Orthorhombic Ba2SrNiP3 from first principles

The starting structure is that of Ba3AlAs3 (Cmce), with Al replaced by Ni, the Ba on one of its sites replaced by Sr, and As replaced by P.

VASP relaxed the atoms and the lattice in PBE, with PBE PAW potentials (P, Ni_pv, Sr_sv, Ba_sv_GW), a 520 eV cutoff, Gaussian smearing of 0.1 eV and 4×4×2 k-points along the computed cell's own vectors. The spins are collinear and spin–orbit coupling is left out, so no moment has an orbital part. An atom's moment is the part within a sphere round it, so the atoms' moments needn't add up to the cell's.

Computing times, on virtual CPUs of a shared server
Method | k-points | Work | Runs | Total CPU time
PBE (VASP) | 4×4×2 | 1 cell of 28 atoms, relaxed | 4 | 13 h
A total includes any relaxation, mostly from another method's geometry, and further runs for band edges, spin states, other properties or references, whose cells and meshes can differ.

The PBE formation energy is against the pure elements, each relaxed by the same method, and has no fitted corrections. In a test on known compounds, such values lay typically 0.05 eV per atom from measured enthalpies, and over 0.18 in one case of ten. It doesn't show whether the crystal is stable against other compounds.

The crystal is orthorhombic, Cmce (No. 64), with a = 19.023 Å, b = 6.502 Å, c = 12.720 Å. These and the sites are of the conventional cell, and the computed one has 28 atoms.

Element | Site | Position | Spin moment in PBE (μB)
P | 8f | 0, 0.3128, 0.4030 | 0.00
P | 16g | 0.1492, 0.1812, 0.1102 | 0.00
Ni | 8d | 0.0733, 0, 0 | 0.00
Sr | 8f | 0, 0.3246, 0.1483 | 0.00
Ba | 16g | 0.3261, 0.1897, 0.1310 | 0.00

Property | Method and value
Net spin moment of the 28-atom cell | PBE gives 0.00 μB
Formation energy | PBE gives −0.851 eV/atom
Volume | PBE gives 28.09 Å³ per atom

In PBE the state given has no atom with a moment of 0.1 μB or more, and no gap or one of under 0.1 eV. Its spins started with sizes of 1.5 μB on Ni. The crystal was first relaxed from a start with parallel spins, and two other patterns of signs were then tried at that geometry. Both ended with much the same moments as the first. An order that wasn't tried may lie lower. The relaxation kept the symmetry of the atoms and their starting spins. Any distortions of under 0.02 Å were then averaged out.